Crystal record: RhCoPtAl3 (P4mm)

The starting structure is that of PtAl (Pm-3m), with 1/3 of the Pt replaced by Co and 1/3 of the Pt replaced by Rh in one ordered arrangement.

We optimised the atoms and lattice with plane-wave PBE in VASP, keeping the symmetry. We then ran r2SCAN (VASP) on the result. For comparison we relaxed it with the machine-learned potential PET-OMat-S.

Computing times, on virtual CPUs of a shared server
Method | k-points | One run
PBE (VASP) | 13×13×4 | 4.8 min on 1 CPU
r2SCAN (VASP) | 13×13×4 | 7.2 min on 4 CPUs
PET-OMat-S | n/a | under 1 s on 1 CPU
One run is the wall time to compute the 6-atom cell from scratch, at fixed geometry with those k-points, plus any analysis of its bands, orbitals and charges, which differs between methods.

The density of states is a broadened average over interpolated bands, and can be 20% or more from the value at the Fermi level itself. Bulk RhCoPtAl3 was computed with parallel spins. At its relaxed geometry under PBE, the lower of two antiparallel starts ends within 15 meV per magnetic atom, so the true order is left open.

Property | PBE | PET-OMat-S | r2SCAN
Formation energy (eV/atom) | −0.856 | −0.862 | n/a
Spin moment per atom (μB) | 0.13 | n/a | 0.16
Volume per atom (Å³) | 13.34 | 13.34 | n/a
Bulk modulus (GPa) | n/a | 178 | n/a
Density of states at E_F (states/eV per atom) | 0.40 | n/a | 0.30

It has no band gap in PBE.

At 0 K, PET-OMat-S finds no imaginary vibration in a supercell of 24 atoms.

data_RhCoPtAl3
_symmetry_space_group_name_H-M 'P4mm'
_symmetry_Int_Tables_number 99
_cell_length_a 2.999
_cell_length_b 2.999
_cell_length_c 8.901
_cell_angle_alpha 90
_cell_angle_beta 90
_cell_angle_gamma 90
loop_
_atom_site_label
_atom_site_fract_x
_atom_site_fract_y
_atom_site_fract_z
Al1 0 0 0.9819
Al2 0 0 0.6784
Al3 0 0 0.3399
Co1 0.5 0.5 0.8327
Rh1 0.5 0.5 0.5047
Pt1 0.5 0.5 0.1624